Relaxed structures: Ta2Pd9Zn

One point defect at a time was put into Ta2Pd9Zn: Zn-on-Pd antisite (site 2 of 4); Ta vacancy; Pd-on-Ta antisite. The perfect cell has 24 atoms. Its lattice was held, and the atoms relaxed.

A neutral Zn-on-Pd antisite (site 2 of 4) in Ta2Pd9Zn (P4/mmm), 24-atom cell, relaxed in r2SCAN:
{"group": "Fmmm", "cell": {"a": 7.835, "b": 7.835, "c": 23.459}, "sites": [["Pd", "4b", 0, 0, 0.5], ["Pd", "8c", 0, 0.25, 0.25], ["Pd", "8e", 0.25, 0.25, 0], ["Pd", "8i", 0, 0, 0.1656], ["Pd", "8i", 0, 0, 0.3344], ["Pd", "16j", 0.25, 0.25, 0.1659], ["Pd", "16m", 0, 0.2439, 0.0816], ["Ta", "16n", 0.2441, 0, 0.4113], ["Zn", "4a", 0, 0, 0], ["Zn", "8d", 0.25, 0, 0.25]]}

A neutral Zn-on-Pd antisite (site 2 of 4) in Ta2Pd9Zn (P4/mmm), 24-atom cell, relaxed in PBEsol:
{"group": "Fmmm", "cell": {"a": 7.79, "b": 7.79, "c": 23.299}, "sites": [["Pd", "4b", 0, 0, 0.5], ["Pd", "8c", 0, 0.25, 0.25], ["Pd", "8e", 0.25, 0.25, 0], ["Pd", "8i", 0, 0, 0.1658], ["Pd", "8i", 0, 0, 0.3342], ["Pd", "16j", 0.25, 0.25, 0.1661], ["Pd", "16m", 0, 0.2444, 0.0821], ["Ta", "16n", 0.2443, 0, 0.4116], ["Zn", "4a", 0, 0, 0], ["Zn", "8d", 0.25, 0, 0.25]]}

A neutral Ta vacancy in Ta2Pd9Zn (P4/mmm), 24-atom cell, relaxed in r2SCAN:
{"group": "I4mm", "cell": {"a": 5.54, "c": 23.459}, "sites": [["Pd", "4b", 0, 0.5, 0.1681], ["Pd", "4b", 0, 0.5, 0.3323], ["Pd", "4b", 0, 0.5, 0.4995], ["Pd", "8c", 0.2494, 0.2494, 0.7502], ["Pd", "8c", 0.2496, 0.2496, 0.9148], ["Pd", "8c", 0.2498, 0.2498, 0.0852], ["Ta", "2a", 0, 0, 0.3361], ["Ta", "2a", 0, 0, 0.6618], ["Ta", "2a", 0, 0, 0.8315], ["Zn", "2a", 0, 0, 0.0013], ["Zn", "2a", 0, 0, 0.506]]}

A neutral Ta vacancy in Ta2Pd9Zn (P4/mmm), 24-atom cell, relaxed in PBEsol:
{"group": "I4mm", "cell": {"a": 5.508, "c": 23.299}, "sites": [["Pd", "4b", 0, 0.5, 0.1678], ["Pd", "4b", 0, 0.5, 0.3324], ["Pd", "4b", 0, 0.5, 0.4997], ["Pd", "8c", 0.2494, 0.2494, 0.085], ["Pd", "8c", 0.2496, 0.2496, 0.75], ["Pd", "8c", 0.2497, 0.2497, 0.9153], ["Ta", "2a", 0, 0, 0.3358], ["Ta", "2a", 0, 0, 0.6622], ["Ta", "2a", 0, 0, 0.8319], ["Zn", "2a", 0, 0, 0.0015], ["Zn", "2a", 0, 0, 0.5053]]}

A neutral Pd-on-Ta antisite in Ta2Pd9Zn (P4/mmm), 24-atom cell, relaxed in r2SCAN:
{"group": "I4mm", "cell": {"a": 5.54, "c": 23.459}, "sites": [["Pd", "2a", 0, 0, 0.1654], ["Pd", "4b", 0, 0.5, 0.1678], ["Pd", "4b", 0, 0.5, 0.3332], ["Pd", "4b", 0, 0.5, 0.4988], ["Pd", "8c", 0.2474, 0.2474, 0.5832], ["Pd", "8c", 0.2482, 0.2482, 0.7517], ["Pd", "8c", 0.2498, 0.2498, 0.4153], ["Ta", "2a", 0, 0, 0.337], ["Ta", "2a", 0, 0, 0.6606], ["Ta", "2a", 0, 0, 0.8336], ["Zn", "2a", 0, 0, 0.5032], ["Zn", "2a", 0, 0, 0]]}

A neutral Pd-on-Ta antisite in Ta2Pd9Zn (P4/mmm), 24-atom cell, relaxed in PBEsol:
{"group": "I4mm", "cell": {"a": 5.508, "c": 23.299}, "sites": [["Pd", "2a", 0, 0, 0.1653], ["Pd", "4b", 0, 0.5, 0.1675], ["Pd", "4b", 0, 0.5, 0.3333], ["Pd", "4b", 0, 0.5, 0.499], ["Pd", "8c", 0.2479, 0.2479, 0.5831], ["Pd", "8c", 0.2485, 0.2485, 0.7514], ["Pd", "8c", 0.2498, 0.2498, 0.4156], ["Ta", "2a", 0, 0, 0.3367], ["Ta", "2a", 0, 0, 0.6613], ["Ta", "2a", 0, 0, 0.8338], ["Zn", "2a", 0, 0, 0.0002], ["Zn", "2a", 0, 0, 0.5028]]}
